Relaxed structures: TiAuAg2

Films of TiAuAg2 with (110) faces were cut to different thicknesses. Each has the bulk's composition, and bare surfaces. The in-plane lattice was held at the bulk's, and all atoms relaxed.

The (110) surface of TiAuAg2 (P4/mmm), 4.8 Å film, spin-polarized, relaxed in PBEsol (VASP):
8
Lattice="4.7565 0 0 0 5.9181 0 0 0 15.3802" pbc="T T F"
Ag 0 1.468 6.262
Ag 0 4.45 6.262
Au 2.378 2.959 6.69
Ti 2.378 0 6.781
Ti 0 0 8.599
Au 0 2.959 8.69
Ag 2.378 1.468 9.119
Ag 2.378 4.45 9.119

The (110) surface of TiAuAg2 (P4/mmm), 7.1 Å film, spin-polarized, relaxed in PBEsol (VASP):
12
Lattice="4.7565 0 0 0 5.9181 0 0 0 17.7604" pbc="T T F"
Ag 0 1.464 6.491
Au 2.378 2.959 6.459
Ag 0 4.454 6.491
Ti 2.378 0 6.623
Ti 0 0 8.88
Ag 2.378 1.504 8.88
Au 0 2.959 8.88
Ag 2.378 4.415 8.88
Ti 2.378 0 11.138
Ag 0 1.464 11.269
Au 2.378 2.959 11.301
Ag 0 4.454 11.269

The (110) surface of TiAuAg2 (P4/mmm), 9.5 Å film, spin-polarized, relaxed in PBEsol (VASP):
16
Lattice="4.7565 0 0 0 5.9181 0 0 0 20.1407" pbc="T T F"
Ag 0 1.453 6.221
Ag 0 4.465 6.221
Au 2.378 2.959 6.688
Ti 2.378 0 6.773
Ti 0 0 8.621
Au 0 2.959 8.572
Ag 2.378 1.484 9.156
Ag 2.378 4.434 9.156
Ag 0 1.484 10.984
Ag 0 4.434 10.984
Ti 2.378 0 11.52
Au 2.378 2.959 11.569
Ti 0 0 13.367
Au 0 2.959 13.453
Ag 2.378 1.453 13.919
Ag 2.378 4.465 13.919
